Relaxed structures: Pb4Cd2Se3Te3

In Pb4Cd2Se3Te3 at 1.5 GPa, every Cd atom was replaced by Mg, Zn, Sn or Hg. Each began in the structure of Pb4Cd2Se3Te3, and the atoms and the lattice relaxed at 1.5 GPa within its symmetry.

Pb4Cd2Se3Te3 (Cm), at 1.5 GPa, relaxed in PBEsol (VASP):
{"group": "Cm", "cell": {"a": 14.171, "b": 4.31, "c": 12.12, "beta": 115.18}, "sites": [["Cd", "2a", 0.1885, 0.5, 0.1045], ["Cd", "2a", 0.3245, 0, 0.4055], ["Pb", "2a", 0.0049, 0, 0.2572], ["Pb", "2a", 0.1431, 0.5, 0.5674], ["Pb", "2a", 0.3461, 0, 0.9279], ["Pb", "2a", 0.4951, 0.5, 0.7396], ["Se", "2a", 0.1761, 0.5, 0.33], ["Se", "2a", 0.3324, 0, 0.1769], ["Se", "2a", 0.4731, 0.5, 0.4847], ["Te", "2a", 0.0265, 0, 0.0123], ["Te", "2a", 0.1715, 0.5, 0.8439], ["Te", "2a", 0.3182, 0, 0.6501]]}

Pb4Mg2Se3Te3 (Cm), at 1.5 GPa, relaxed in PBEsol (VASP):
{"group": "Cm", "cell": {"a": 14.221, "b": 4.253, "c": 12.057, "beta": 115.47}, "sites": [["Mg", "2a", 0.1916, 0.5, 0.1115], ["Mg", "2a", 0.3245, 0, 0.4002], ["Pb", "2a", 0.0061, 0, 0.2575], ["Pb", "2a", 0.1419, 0.5, 0.5693], ["Pb", "2a", 0.3473, 0, 0.9259], ["Pb", "2a", 0.4943, 0.5, 0.7395], ["Se", "2a", 0.1801, 0.5, 0.3299], ["Se", "2a", 0.3293, 0, 0.1761], ["Se", "2a", 0.4667, 0.5, 0.4821], ["Te", "2a", 0.0303, 0, 0.0148], ["Te", "2a", 0.1716, 0.5, 0.8477], ["Te", "2a", 0.3163, 0, 0.6456]]}

Pb4Zn2Se3Te3 (Cm), at 1.5 GPa, relaxed in PBEsol (VASP):
{"group": "Cm", "cell": {"a": 15.296, "b": 4.163, "c": 12.091, "beta": 118.94}, "sites": [["Pb", "2a", 0.0283, 0, 0.7516], ["Pb", "2a", 0.168, 0.5, 0.5705], ["Pb", "2a", 0.358, 0, 0.8837], ["Pb", "2a", 0.4519, 0.5, 0.2119], ["Se", "2a", 0.0987, 0.5, 0.3025], ["Se", "2a", 0.2833, 0, 0.2095], ["Se", "2a", 0.4917, 0.5, 0.4815], ["Te", "2a", 0.027, 0, 0.0036], ["Te", "2a", 0.1942, 0.5, 0.8674], ["Te", "2a", 0.3307, 0, 0.6125], ["Zn", "2a", 0.1794, 0.5, 0.1714], ["Zn", "2a", 0.3888, 0, 0.4339]]}

Pb4Sn2Se3Te3 (Cm), at 1.5 GPa, relaxed in PBEsol (VASP):
{"group": "Cm", "cell": {"a": 14.465, "b": 4.363, "c": 12.31, "beta": 115.43}, "sites": [["Pb", "2a", 0.0049, 0, 0.2604], ["Pb", "2a", 0.1584, 0.5, 0.0707], ["Pb", "2a", 0.3533, 0, 0.4339], ["Pb", "2a", 0.4959, 0.5, 0.743], ["Se", "2a", 0.0178, 0, 0.5089], ["Se", "2a", 0.1586, 0.5, 0.8266], ["Se", "2a", 0.3301, 0, 0.6688], ["Sn", "2a", 0.1727, 0.5, 0.5907], ["Sn", "2a", 0.3151, 0, 0.8999], ["Te", "2a", 0.1798, 0.5, 0.341], ["Te", "2a", 0.3312, 0, 0.1637], ["Te", "2a", 0.4822, 0.5, 0.9925]]}

Pb4Hg2Se3Te3 (Cm), at 1.5 GPa, relaxed in PBEsol (VASP):
{"group": "Cm", "cell": {"a": 14.082, "b": 4.344, "c": 12.116, "beta": 114.76}, "sites": [["Hg", "2a", 0.1875, 0.5, 0.1005], ["Hg", "2a", 0.3217, 0, 0.409], ["Pb", "2a", 0.0035, 0, 0.2567], ["Pb", "2a", 0.1427, 0.5, 0.5641], ["Pb", "2a", 0.3465, 0, 0.9321], ["Pb", "2a", 0.496, 0.5, 0.7387], ["Se", "2a", 0.1717, 0.5, 0.329], ["Se", "2a", 0.3343, 0, 0.1794], ["Se", "2a", 0.4786, 0.5, 0.486], ["Te", "2a", 0.0245, 0, 0.0099], ["Te", "2a", 0.1725, 0.5, 0.8405], ["Te", "2a", 0.3204, 0, 0.6541]]}
